Relaxed structures: Ag2ZnSiO4

The amount of Ru in Ag2ZnSiO4 was varied, by putting it in place of one Ag atom (site 2 of 2) in cells of 32 and 16 atoms. In each cell the atoms and the lattice relaxed.

Ru substituting for Ag (site 2 of 2) in Ag2ZnSiO4 (Pc), 12.5% Ru, spin-polarized, relaxed in r2SCAN:
32
Lattice="5.5062 5.5923 0.2084 -5.3704 5.4502 0.0624 -5.2932 0.1001 6.8002" pbc="T T T"
Ag -0.093 1.215 0.12
Zn -2.729 4.389 0.132
Ag -0.01 6.697 0.176
O 0.857 4.489 0.491
O 0.846 9.997 0.625
O -1.502 3.714 1.486
Ag -2.566 1.548 1.668
O -1.515 9.308 1.684
Si 0.102 3.831 1.782
Ru -2.401 7.042 1.793
Si 0.112 9.357 1.937
O 0.714 2.317 2.015
O 0.684 7.836 2.128
O -5.066 4.652 3.065
O 0.38 4.732 3.128
Ag -2.659 4.641 3.37
Zn -5.247 6.551 3.501
Zn 0.161 6.625 3.56
Ag -2.623 10.165 3.563
O -1.761 7.074 3.812
O -7.14 6.646 4.005
O -4.264 1.615 4.834
O -4.158 7.138 5.003
Si -2.681 1.822 5.137
Si -2.564 7.387 5.22
O -2.303 3.398 5.342
Ag -5.36 3.85 5.261
Ag -5.281 9.351 5.387
O -2.239 8.945 5.589
O -2.026 6.391 6.4
O -7.752 6.455 6.619
Zn -2.522 4.565 6.902

Ru substituting for Ag (site 2 of 2) in Ag2ZnSiO4 (Pc), 12.5% Ru, spin-polarized, relaxed in PBEsol:
32
Lattice="5.5049 5.6266 0.2426 -5.3167 5.4316 0.0842 -5.2568 0.1119 6.6853" pbc="T T T"
Ag -0.09 1.247 0.168
Zn -2.714 4.405 0.234
Ag -0.016 6.7 0.24
O 0.883 4.533 0.474
O 0.841 10.056 0.641
O -1.437 3.649 1.507
Ag -2.498 1.528 1.643
O -1.5 9.21 1.688
Si 0.175 3.834 1.781
Ru -2.309 7.016 1.81
Si 0.139 9.349 1.948
O -4.46 7.757 2.08
O 0.802 7.852 2.113
O -5.082 4.602 3.068
O 0.453 4.728 3.143
Ag -2.653 4.713 3.269
Zn -5.144 6.513 3.457
Zn 0.187 6.623 3.499
Ag -2.519 10.233 3.536
O -1.713 7.228 3.742
O -7.038 6.618 3.99
O -4.263 1.612 4.749
Si -2.68 1.865 5.04
O -4.114 7.152 4.985
O -2.317 3.459 5.19
Ag -5.367 3.806 5.237
Si -2.519 7.459 5.179
Ag -5.256 9.301 5.375
O -2.224 9.022 5.58
O -1.917 6.424 6.304
O -7.724 6.518 6.595
Zn -2.461 4.614 6.775

Ru substituting for Ag (site 2 of 2) in Ag2ZnSiO4 (Pc), 25% Ru, spin-polarized, relaxed in r2SCAN:
16
Lattice="0.3387 -5.8493 0.3655 -5.3511 0.3605 -0.2799 -0.3906 0.4608 -6.5546" pbc="T T T"
O -4.593 -0.6 -6.253
Zn -2.613 -0.563 -6.339
Ag -0.163 -4.639 -6.101
O -1.646 -1.889 -5.153
Ru -2.548 -3.943 -5.059
Si -5.429 -1.232 -5.008
O -4.686 -2.605 -4.525
O -5.445 -0.133 -3.781
Ag -2.868 -0.688 -3.361
Zn -0.06 -4.424 -3.162
O -2.126 -4.13 -3.048
O -4.467 -3.521 -1.823
Ag -5.165 -1.18 -1.761
Si -2.854 -3.456 -1.697
O -2.23 -1.969 -1.534
O -2.522 -4.376 -0.386

Ru substituting for Ag (site 2 of 2) in Ag2ZnSiO4 (Pc), 25% Ru, spin-polarized, relaxed in PBEsol:
16
Lattice="0.344 -5.8292 0.3214 -5.324 0.3632 -0.286 -0.4028 0.4135 -6.4907" pbc="T T T"
Zn -2.587 -0.582 -6.293
O -4.579 -0.638 -6.25
Ag -0.169 -4.699 -6.021
O -1.65 -1.978 -5.115
Ru -2.528 -3.97 -5.015
Si -5.395 -1.286 -4.989
O -4.602 -2.643 -4.516
O -5.438 -0.187 -3.748
Ag -2.868 -0.675 -3.425
Zn -0.056 -4.458 -3.181
O -2.119 -4.131 -3.036
O -4.487 -3.526 -1.821
Ag -5.134 -1.163 -1.762
Si -2.867 -3.418 -1.704
O -2.234 -1.922 -1.576
O -2.525 -4.316 -0.368

Ru substituting for Ag (site 2 of 2) in Ag2ZnSiO4 (Pc), 25% Ru, spin-polarized, relaxed in HSE06:
16
Lattice="0.319 -5.8488 0.3221 -5.427 0.338 -0.247 -0.356 0.4114 -6.5767" pbc="T T T"
Zn -2.693 -0.635 -6.373
O -4.671 -0.637 -6.252
Ag -0.126 -4.673 -6.165
O -1.654 -1.886 -5.174
Ru -2.526 -3.964 -5.084
Si -5.507 -1.274 -5.006
O -4.793 -2.668 -4.555
O -5.472 -0.191 -3.77
Ag -2.913 -0.718 -3.387
Zn -0.044 -4.454 -3.181
O -2.129 -4.149 -3.066
O -4.478 -3.595 -1.829
Si -2.867 -3.496 -1.71
Ag -5.287 -1.28 -1.744
O -2.296 -1.985 -1.545
O -2.493 -4.389 -0.396
